Relaxed structures: LuNi2Si2

In LuNi2Si2, every Si atom was replaced by Ga or Ge. Each began in the structure of LuNi2Si2, and the atoms and the lattice relaxed within its symmetry.

LuNi2Si2 (I4/mmm), relaxed in r2SCAN (VASP):
{"group": "I4/mmm", "cell": {"a": 3.893, "c": 9.427}, "sites": [["Lu", "2a", 0, 0, 0], ["Ni", "4d", 0, 0.5, 0.25], ["Si", "4e", 0, 0, 0.3743]]}

LuNi2Ga2 (I4/mmm), relaxed in PBEsol (VASP):
{"group": "I4/mmm", "cell": {"a": 3.895, "c": 10.106}, "sites": [["Ga", "4e", 0, 0, 0.3776], ["Lu", "2a", 0, 0, 0], ["Ni", "4d", 0, 0.5, 0.25]]}

LuNi2Ge2 (I4/mmm), relaxed in r2SCAN (VASP):
{"group": "I4/mmm", "cell": {"a": 3.993, "c": 9.682}, "sites": [["Ge", "4e", 0, 0, 0.3726], ["Lu", "2a", 0, 0, 0], ["Ni", "4d", 0, 0.5, 0.25]]}

LuNi2Ge2 (I4/mmm), relaxed in PBEsol (VASP):
{"group": "I4/mmm", "cell": {"a": 3.97, "c": 9.654}, "sites": [["Ge", "4e", 0, 0, 0.3733], ["Lu", "2a", 0, 0, 0], ["Ni", "4d", 0, 0.5, 0.25]]}

LuNi2Ga2 (I4/mmm), held on the lattice of LuNi2Si2, relaxed in r2SCAN (VASP):
{"group": "I4/mmm", "cell": {"a": 3.892, "c": 9.431}, "sites": [["Ga", "4e", 0, 0, 0.375], ["Lu", "2a", 0, 0, 0], ["Ni", "4d", 0, 0.5, 0.25]]}

LuNi2Ga2 (I4/mmm), held on the lattice of LuNi2Si2, relaxed in PBEsol (VASP):
{"group": "I4/mmm", "cell": {"a": 3.868, "c": 9.431}, "sites": [["Ga", "4e", 0, 0, 0.376], ["Lu", "2a", 0, 0, 0], ["Ni", "4d", 0, 0.5, 0.25]]}
